Relaxed structures: Ni3AgSn2Bi

Films of Ni3AgSn2Bi with (010) faces were cut to different thicknesses. Each has the bulk's composition, and bare surfaces. Indices refer to the conventional cell of the ordered crystal (Cm). The in-plane lattice was held at the bulk's, and all atoms relaxed.

The (010) surface of Ni3AgSn2Bi (Cm), 4.2 Å film, relaxed in r2SCAN:
14
Lattice="11.8688 -0.0195 0 -0.66 5.0253 0 0 0 15.0841" pbc="T T F"
Bi 11.426 1.055 5.91
Sn 6.93 4.457 6.173
Ni 7.727 2.016 6.341
Ag 0.723 3.617 6.446
Ni 5.505 2.471 6.917
Sn 3.738 0.695 7.152
Ni 9.447 0.688 7.462
Ni 3.182 3.21 7.622
Sn 9.342 3.198 7.932
Ni 11.109 4.974 8.167
Ag 6.988 1.094 8.638
Ni 1.463 4.538 8.743
Sn 1.325 1.954 8.911
Bi 5.162 3.577 9.174

The (010) surface of Ni3AgSn2Bi (Cm), 4.2 Å film, relaxed in PBEsol:
14
Lattice="11.7386 -0.0002 0 -0.6446 5.0059 0 0 0 15.0841" pbc="T T F"
Bi 11.291 1.075 5.976
Sn 6.852 4.475 6.186
Ni 7.697 2.039 6.347
Ag 0.677 3.621 6.481
Ni 5.456 2.46 6.847
Sn 3.717 0.676 7.088
Ni 9.331 0.67 7.55
Ni 3.139 3.173 7.534
Sn 9.264 3.178 7.996
Ni 11.003 4.963 8.237
Ag 6.869 1.118 8.604
Ni 1.506 4.542 8.737
Sn 1.305 1.972 8.898
Bi 5.099 3.578 9.108

The (010) surface of Ni3AgSn2Bi (Cm), 6.3 Å film, relaxed in r2SCAN:
21
Lattice="11.8688 -0.0195 0 -0.66 5.0253 0 0 0 17.1682" pbc="T T F"
Bi 10.807 1.231 6.413
Sn 7.289 4.412 6.404
Sn 3.722 0.705 6.458
Ni 5.739 2.292 6.501
Ag 0.419 3.783 6.62
Ni 8.159 1.937 6.65
Ni 3.064 3.16 6.796
Ni 11.785 0.076 8.584
Ni 9.281 0.657 8.584
Ag 6.669 1.025 8.584
Sn 1.653 1.921 8.584
Sn 9.339 3.248 8.584
Bi 4.871 3.497 8.584
Ni 1.961 4.573 8.584
Ni 3.064 3.16 10.372
Ni 8.159 1.937 10.518
Ag 0.419 3.783 10.548
Sn 3.722 0.705 10.71
Ni 5.739 2.292 10.667
Bi 10.807 1.231 10.755
Sn 7.289 4.412 10.764

The (010) surface of Ni3AgSn2Bi (Cm), 6.3 Å film, relaxed in PBEsol:
21
Lattice="11.7386 -0.0002 0 -0.6446 5.0059 0 0 0 17.1682" pbc="T T F"
Bi 10.713 1.207 6.409
Sn 7.203 4.422 6.43
Sn 3.702 0.698 6.486
Ni 5.678 2.307 6.499
Ag 0.399 3.749 6.632
Ni 8.085 1.954 6.661
Ni 3.027 3.147 6.787
Ni 11.677 0.083 8.584
Ni 9.182 0.672 8.584
Ag 6.586 1.06 8.584
Sn 1.614 1.94 8.584
Sn 9.274 3.248 8.584
Bi 4.81 3.517 8.584
Ni 1.924 4.568 8.584
Ni 3.027 3.147 10.382
Ni 8.085 1.954 10.508
Ag 0.399 3.749 10.536
Sn 3.702 0.698 10.682
Ni 5.678 2.307 10.669
Sn 7.203 4.422 10.738
Bi 10.713 1.207 10.759

The (010) surface of Ni3AgSn2Bi (Cm), 8.3 Å film, relaxed in r2SCAN:
28
Lattice="11.8688 -0.0195 0 -0.66 5.0253 0 0 0 19.2523" pbc="T T F"
Sn 3.824 0.625 6.361
Bi 10.681 1.297 6.388
Sn 7.153 4.463 6.449
Ag 0.543 3.696 6.508
Ni 5.696 2.319 6.601
Ni 8.062 1.956 6.704
Ni 3.189 3.085 6.707
Ni 11.824 -0.015 8.366
Sn 1.739 1.88 8.461
Sn 9.291 3.235 8.548
Ni 2.051 4.506 8.509
Ni 9.235 0.633 8.633
Bi 4.777 3.63 8.658
Ag 6.66 1.208 8.818
Ag 0.396 3.73 10.435
Bi 11.042 1.108 10.594
Ni 2.971 3.155 10.619
Sn 3.687 0.732 10.704
Ni 8.315 1.984 10.743
Sn 7.344 4.383 10.791
Ni 5.559 2.507 10.886
Ni 9.454 0.563 12.545
Ni 1.798 4.478 12.549
Ag 6.808 1.174 12.744
Ni -0.568 4.841 12.651
Sn 1.549 1.96 12.803
Sn 9.429 3.128 12.891
Bi 4.416 3.819 12.864

The (010) surface of Ni3AgSn2Bi (Cm), 8.3 Å film, relaxed in PBEsol:
28
Lattice="11.7386 -0.0002 0 -0.6446 5.0059 0 0 0 19.2523" pbc="T T F"
Sn 3.811 0.618 6.407
Bi 10.589 1.279 6.404
Ag 0.533 3.661 6.513
Sn 7.058 4.485 6.482
Ni 5.641 2.335 6.594
Ni 8 1.987 6.722
Ni 3.159 3.076 6.719
Ni 11.077 4.984 8.37
Sn 1.697 1.896 8.475
Ni 1.999 4.499 8.516
Ni 9.125 0.653 8.635
Sn 9.214 3.241 8.58
Bi 4.732 3.617 8.677
Ag 6.569 1.212 8.795
Ag 0.377 3.715 10.457
Bi 10.924 1.113 10.575
Ni 2.933 3.156 10.617
Sn 3.667 0.738 10.672
Ni 8.19 1.996 10.736
Sn 7.244 4.399 10.777
Ni 5.53 2.482 10.882
Ni 9.35 0.573 12.534
Ni 1.808 4.49 12.53
Ag 6.725 1.158 12.739
Ni -0.55 4.839 12.658
Sn 1.511 1.982 12.77
Sn 9.358 3.121 12.846
Bi 4.398 3.782 12.849

The (010) surface of Ni3AgSn2Bi (Cm), 10.4 Å film, relaxed in r2SCAN:
35
Lattice="11.8688 -0.0195 0 -0.66 5.0253 0 0 0 21.3364" pbc="T T F"
Sn 3.715 0.648 6.383
Bi 10.789 1.238 6.403
Sn 7.195 4.427 6.382
Ag 0.485 3.739 6.537
Ni 8.099 1.944 6.626
Ni 5.683 2.294 6.565
Ni 3.108 3.104 6.711
Ni 11.854 -0.011 8.5
Sn 1.698 1.919 8.536
Sn 9.324 3.226 8.479
Ni 9.308 0.636 8.587
Bi 4.738 3.607 8.594
Ni 1.979 4.518 8.568
Ag 6.714 1.116 8.664
Sn 3.684 0.697 10.668
Bi 10.958 1.22 10.668
Ni 8.276 2.007 10.668
Ni 5.65 2.378 10.668
Ni 2.969 3.136 10.668
Ag 0.412 3.861 10.668
Sn 7.359 4.451 10.668
Ni 9.308 0.636 12.75
Ag 6.714 1.116 12.672
Bi 4.738 3.607 12.742
Ni 11.854 -0.011 12.837
Sn 1.698 1.919 12.8
Ni 1.979 4.518 12.768
Sn 9.324 3.226 12.858
Ni 3.108 3.104 14.626
Ni 8.099 1.944 14.71
Ni 5.683 2.294 14.771
Ag 0.485 3.739 14.799
Bi 10.789 1.238 14.934
Sn 3.715 0.648 14.954
Sn 7.195 4.427 14.955

The (010) surface of Ni3AgSn2Bi (Cm), 10.4 Å film, relaxed in PBEsol:
35
Lattice="11.7386 -0.0002 0 -0.6446 5.0059 0 0 0 21.3364" pbc="T T F"
Sn 3.706 0.641 6.427
Bi 10.698 1.214 6.422
Sn 7.099 4.446 6.416
Ni 8.039 1.971 6.648
Ni 5.631 2.308 6.559
Ag 0.468 3.71 6.562
Ni 3.074 3.092 6.722
Sn 9.246 3.233 8.512
Ni -0.641 4.995 8.521
Ni 9.198 0.656 8.597
Sn 1.655 1.937 8.556
Bi 4.694 3.595 8.612
Ni 1.947 4.516 8.582
Ag 6.626 1.126 8.65
Sn 3.663 0.7 10.668
Bi 10.844 1.221 10.668
Ni 8.165 2.016 10.668
Ni 5.61 2.364 10.668
Ni 2.941 3.134 10.668
Ag 0.404 3.828 10.668
Sn 7.255 4.46 10.668
Ni 9.198 0.656 12.739
Ag 6.626 1.126 12.686
Bi 4.694 3.595 12.725
Sn 1.655 1.937 12.78
Sn 9.246 3.233 12.824
Ni 1.947 4.516 12.755
Ni -0.641 4.995 12.815
Ni 3.074 3.092 14.615
Ni 8.039 1.971 14.688
Ni 5.631 2.308 14.778
Ag 0.468 3.71 14.774
Sn 3.706 0.641 14.909
Bi 10.698 1.214 14.914
Sn 7.099 4.446 14.92
